Crystal record: PbZn4S4Se (R3m)

This crystal was derived from CdZn4S4Se (R3m; itself made from ZnS by substitution) by replacing Cd by Pb.

The geometry is from PBEsol (VASP, 450 eV cutoff) under symmetry constraints. Values from the machine-learned potential MACE-MPA-0 follow a separate relaxation.

Computing times, on virtual CPUs of a shared server
Method | k-points | One run
PBEsol (VASP) | 8×8×8 | 3.7 min on 4 CPUs
MACE-MPA-0 | n/a | under 1 s on 1 CPU
One run is the wall time to compute the 10-atom cell from scratch, at fixed geometry with those k-points, plus any analysis of its bands, orbitals and charges, which differs between methods.

A machine-learned potential finds that this structure, once disturbed, distorts and gains at least 30 meV per atom. Spin-orbit coupling is left out of the properties listed below, though the crystal holds Pb. The formation energy's elemental references include the S8 molecule.

The crystal is trigonal (R3m). Its primitive cell in fractional coordinates:
a, b, c = 3.88, 3.88, 17.19 Å; α, β, γ = 96.48°, 90°, 60°
S 0.3267 0.3466 0.02
S 0.9036 0.1929 0.2893
S 0.5112 0.9777 0.4665
S 0.7848 0.4305 0.6457
Zn 0.8575 0.285 0.4276
Zn 0.4648 0.0703 0.6055
Zn 0.7388 0.5225 0.7837
Zn 0.007 0.986 0.979
Se 0.0554 0.8891 0.8337
Pb 0.267 0.466 0.199

Pb has 4 S at 2.72 to 3.05 Å.

Band gap (eV): PBEsol gives 0.44
Formation energy (eV/atom): PBEsol gives −0.638, MACE-MPA-0 gives −0.667
Volume per atom (Å³): PBEsol gives 22.22, MACE-MPA-0 gives 23.44
Harmonic-mean electron mass (m_e): PBEsol gives 0.983
Harmonic-mean hole mass (m_e): PBEsol gives 0.45

In PBEsol the gap is indirect; the valence edge is mainly Se p; the conduction edge is mainly Pb p and S p.

At 0 K, MACE-MPA-0 finds it unstable against strain.